Zr2Zn3Ga (Fmmm)

The starting structure is a calculated one from the Alexandria database (agm005637016).

Method
We optimised the atoms and lattice with plane-wave r2SCAN in VASP, keeping the symmetry. We then ran TASK (VASP) on the result. For comparison we relaxed it with PBEsol (VASP) and the machine-learned potential MACE-MPA-0.

Computing times, on virtual CPUs of a shared Intel Xeon server
Method | k-points | One run
r2SCAN (VASP) | 7×7×7 | not given
r2SCAN (GPAW) | 7×7×7 | 29 min on 8 CPUs
PBEsol (VASP) | 7×7×7 | not given
TASK (VASP) | 7×7×7 | not given
MACE-MPA-0 | n/a | under 1 s on 1 CPU
One run is the wall time to compute the 12-atom cell from scratch, at fixed geometry with those k-points, plus any analysis of its bands, orbitals and charges, which differs between methods.

TASK is a meta-GGA for band gaps, whose exchange depends strongly on the kinetic energy density, with LDA correlation. The density of states is a broadened average over interpolated bands, and can be 20% or more from the value at the Fermi level itself.

Structure
The crystal is orthorhombic (Fmmm). Its primitive cell in extended XYZ format, in Å:
12
Lattice="0 4.2717 7.3919 3.244 0 7.3919 3.244 4.2717 0" pbc="T T T"
Zn 3.244 4.272 2.452
Zn 3.244 4.272 12.332
Zn 3.244 2.127 8.617
Zn 3.244 6.416 6.167
Zn 3.244 6.416 8.617
Zn 3.244 2.127 6.167
Ga 3.244 4.272 4.933
Ga 3.244 4.272 9.851
Zr 1.622 2.136 3.696
Zr 4.866 6.408 11.088
Zr 1.612 4.272 7.392
Zr 4.876 4.272 7.392

Stability
At 0 K, MACE-MPA-0 finds it unstable, with imaginary vibration at the zone centre (down to 30i cm⁻¹).

Properties
Property | Method and value
Formation energy (eV/atom) | r2SCAN gives −0.468, PBEsol gives −0.437, MACE-MPA-0 gives −0.399
Volume per atom (Å³) | r2SCAN gives 17.07, PBEsol gives 16.70, MACE-MPA-0 gives 17.38
Density of states within 0.4 eV of E_F (states/eV per atom) | r2SCAN gives 0.46, PBEsol gives 0.52, TASK gives 0.41

It has no band gap in r2SCAN, and the states at the Fermi level are mainly Zr d.